Relaxed structures: Pt5Pd3

Films of Pt5Pd3 with (110) faces were cut to different thicknesses. Each has the bulk's composition, and bare surfaces. Indices refer to the conventional cell of the ordered crystal (P4/mmm). On the cubic axes of the simpler crystal in which Pd and Pt aren't told apart, (110) is of the type {100}. The in-plane lattice was held at the bulk's, and all atoms relaxed.

The (110) surface of Pt5Pd3 (P4/mmm), 3.9 Å film, relaxed in r2SCAN:
16
Lattice="15.6795 0 0 0 3.9261 0 0 0 14.9502" pbc="T T F"
Pd 5.856 0 6.463
Pd 9.824 0 6.463
Pd 0 1.963 6.463
Pt 1.958 0 6.559
Pt 13.721 0 6.559
Pt 3.897 1.963 6.557
Pt 7.84 1.963 6.608
Pt 11.783 1.963 6.557
Pt 7.84 0 8.342
Pt 3.897 0 8.393
Pt 11.783 0 8.393
Pt 1.958 1.963 8.391
Pt 13.721 1.963 8.391
Pd 0 0 8.487
Pd 5.856 1.963 8.487
Pd 9.824 1.963 8.487

The (110) surface of Pt5Pd3 (P4/mmm), 3.9 Å film, relaxed in PBEsol:
16
Lattice="15.5774 0 0 0 3.9004 0 0 0 14.9502" pbc="T T F"
Pd 5.824 0 6.486
Pd 9.754 0 6.486
Pd 0 1.95 6.485
Pt 1.946 0 6.559
Pt 13.631 0 6.559
Pt 3.874 1.95 6.559
Pt 7.789 1.95 6.603
Pt 11.703 1.95 6.559
Pt 7.789 0 8.347
Pt 3.874 0 8.391
Pt 11.703 0 8.391
Pt 1.946 1.95 8.391
Pt 13.631 1.95 8.391
Pd 0 0 8.465
Pd 5.824 1.95 8.465
Pd 9.754 1.95 8.465

The (110) surface of Pt5Pd3 (P4/mmm), 5.9 Å film, relaxed in r2SCAN:
24
Lattice="15.6795 0 0 0 3.9261 0 0 0 16.9004" pbc="T T F"
Pd 5.863 0 6.435
Pd 9.816 0 6.435
Pd 0 1.963 6.402
Pt 1.992 0 6.591
Pt 13.688 0 6.591
Pt 3.892 1.963 6.592
Pt 7.84 1.963 6.613
Pt 11.787 1.963 6.592
Pd 0 0 8.45
Pt 3.975 0 8.45
Pt 7.84 0 8.45
Pt 11.705 0 8.45
Pt 1.879 1.963 8.45
Pd 5.883 1.963 8.45
Pd 9.796 1.963 8.45
Pt 13.801 1.963 8.45
Pt 1.992 0 10.31
Pt 13.688 0 10.31
Pt 3.892 1.963 10.308
Pt 7.84 1.963 10.287
Pt 11.787 1.963 10.308
Pd 5.863 0 10.466
Pd 9.816 0 10.466
Pd 0 1.963 10.499

The (110) surface of Pt5Pd3 (P4/mmm), 5.9 Å film, relaxed in PBEsol:
24
Lattice="15.5774 0 0 0 3.9004 0 0 0 16.9004" pbc="T T F"
Pd 0 1.95 6.444
Pd 5.835 0 6.462
Pd 9.742 0 6.462
Pt 1.978 0 6.596
Pt 13.6 0 6.596
Pt 3.873 1.95 6.6
Pt 7.789 1.95 6.616
Pt 11.704 1.95 6.6
Pd 0 0 8.45
Pt 3.948 0 8.45
Pt 7.789 0 8.45
Pt 11.629 0 8.45
Pt 1.88 1.95 8.45
Pd 5.848 1.95 8.45
Pd 9.729 1.95 8.45
Pt 13.698 1.95 8.45
Pt 1.978 0 10.305
Pt 13.6 0 10.305
Pt 3.873 1.95 10.301
Pt 7.789 1.95 10.285
Pt 11.704 1.95 10.301
Pd 5.835 0 10.438
Pd 9.742 0 10.438
Pd 0 1.95 10.456

The (110) surface of Pt5Pd3 (P4/mmm), 7.8 Å film, relaxed in r2SCAN:
32
Lattice="15.6795 0 0 0 3.9261 0 0 0 18.8507" pbc="T T F"
Pd 0 1.963 6.433
Pd 5.847 0 6.451
Pd 9.832 0 6.451
Pt 1.993 0 6.582
Pt 13.687 0 6.582
Pt 3.892 1.963 6.584
Pt 7.84 1.963 6.611
Pt 11.788 1.963 6.584
Pd 0 0 8.417
Pd 5.885 1.963 8.439
Pd 9.794 1.963 8.439
Pt 3.947 0 8.476
Pt 7.84 0 8.458
Pt 11.733 0 8.476
Pt 1.92 1.963 8.47
Pt 13.759 1.963 8.47
Pt 1.92 0 10.381
Pd 5.885 0 10.412
Pd 9.794 0 10.412
Pt 13.759 0 10.381
Pd 0 1.963 10.434
Pt 3.947 1.963 10.374
Pt 7.84 1.963 10.393
Pt 11.733 1.963 10.374
Pt 7.84 0 12.239
Pt 3.892 0 12.267
Pt 11.788 0 12.267
Pt 1.993 1.963 12.268
Pt 13.687 1.963 12.268
Pd 0 0 12.417
Pd 5.847 1.963 12.4
Pd 9.832 1.963 12.4

The (110) surface of Pt5Pd3 (P4/mmm), 7.8 Å film, relaxed in PBEsol:
32
Lattice="15.5774 0 0 0 3.9004 0 0 0 18.8507" pbc="T T F"
Pd 5.822 0 6.487
Pd 9.755 0 6.487
Pd 0 1.95 6.472
Pt 1.975 0 6.594
Pt 13.602 0 6.594
Pt 3.874 1.95 6.596
Pt 7.789 1.95 6.616
Pt 11.703 1.95 6.596
Pd 0 0 8.427
Pd 5.85 1.95 8.447
Pd 9.728 1.95 8.447
Pt 3.92 0 8.477
Pt 7.789 0 8.46
Pt 11.657 0 8.477
Pt 1.914 1.95 8.471
Pt 13.663 1.95 8.471
Pt 1.914 0 10.38
Pd 5.85 0 10.403
Pd 9.728 0 10.403
Pt 13.663 0 10.38
Pd 0 1.95 10.423
Pt 3.92 1.95 10.374
Pt 7.789 1.95 10.391
Pt 11.657 1.95 10.374
Pt 7.789 0 12.235
Pt 3.874 0 12.254
Pt 11.703 0 12.254
Pt 1.975 1.95 12.257
Pt 13.602 1.95 12.257
Pd 0 0 12.379
Pd 5.822 1.95 12.364
Pd 9.755 1.95 12.364

The (110) surface of Pt5Pd3 (P4/mmm), 9.8 Å film, relaxed in r2SCAN:
40
Lattice="15.6795 0 0 0 3.9261 0 0 0 20.8009" pbc="T T F"
Pd 5.857 0 6.435
Pd 9.823 0 6.435
Pd 0 1.963 6.432
Pt 2.004 0 6.57
Pt 13.675 0 6.57
Pt 3.887 1.963 6.569
Pt 7.84 1.963 6.591
Pt 11.793 1.963 6.569
Pd 0 0 8.41
Pd 5.885 1.963 8.428
Pd 9.795 1.963 8.428
Pt 3.954 0 8.467
Pt 7.84 0 8.451
Pt 11.726 0 8.467
Pt 1.924 1.963 8.469
Pt 13.755 1.963 8.469
Pt 1.962 0 10.4
Pd 5.888 0 10.4
Pd 9.791 0 10.4
Pt 13.718 0 10.4
Pd 0 1.963 10.4
Pt 3.934 1.963 10.4
Pt 7.84 1.963 10.4
Pt 11.745 1.963 10.4
Pt 3.954 0 12.334
Pt 7.84 0 12.35
Pt 11.726 0 12.334
Pt 1.924 1.963 12.332
Pt 13.755 1.963 12.332
Pd 0 0 12.391
Pd 5.885 1.963 12.373
Pd 9.795 1.963 12.373
Pt 2.004 0 14.231
Pt 13.675 0 14.231
Pt 3.887 1.963 14.232
Pt 7.84 1.963 14.21
Pt 11.793 1.963 14.232
Pd 5.857 0 14.366
Pd 9.823 0 14.366
Pd 0 1.963 14.369

The (110) surface of Pt5Pd3 (P4/mmm), 9.8 Å film, relaxed in PBEsol:
40
Lattice="15.5774 0 0 0 3.9004 0 0 0 20.8009" pbc="T T F"
Pd 5.826 0 6.477
Pd 9.751 0 6.477
Pd 0 1.95 6.476
Pt 1.985 0 6.585
Pt 13.592 0 6.585
Pt 3.869 1.95 6.587
Pt 7.789 1.95 6.606
Pt 11.709 1.95 6.587
Pd 0 0 8.425
Pd 5.848 1.95 8.441
Pd 9.729 1.95 8.441
Pt 3.924 0 8.474
Pt 7.789 0 8.459
Pt 11.653 0 8.474
Pt 1.917 1.95 8.474
Pt 13.66 1.95 8.474
Pt 1.945 0 10.4
Pd 5.852 0 10.4
Pd 9.725 0 10.4
Pt 13.632 0 10.4
Pd 0 1.95 10.4
Pt 3.91 1.95 10.4
Pt 7.789 1.95 10.4
Pt 11.668 1.95 10.4
Pt 3.924 0 12.327
Pt 7.789 0 12.342
Pt 11.653 0 12.327
Pt 1.917 1.95 12.327
Pt 13.66 1.95 12.327
Pd 0 0 12.376
Pd 5.848 1.95 12.36
Pd 9.729 1.95 12.36
Pt 1.985 0 14.216
Pt 13.592 0 14.216
Pt 3.869 1.95 14.214
Pt 7.789 1.95 14.195
Pt 11.709 1.95 14.214
Pd 5.826 0 14.324
Pd 9.751 0 14.324
Pd 0 1.95 14.325
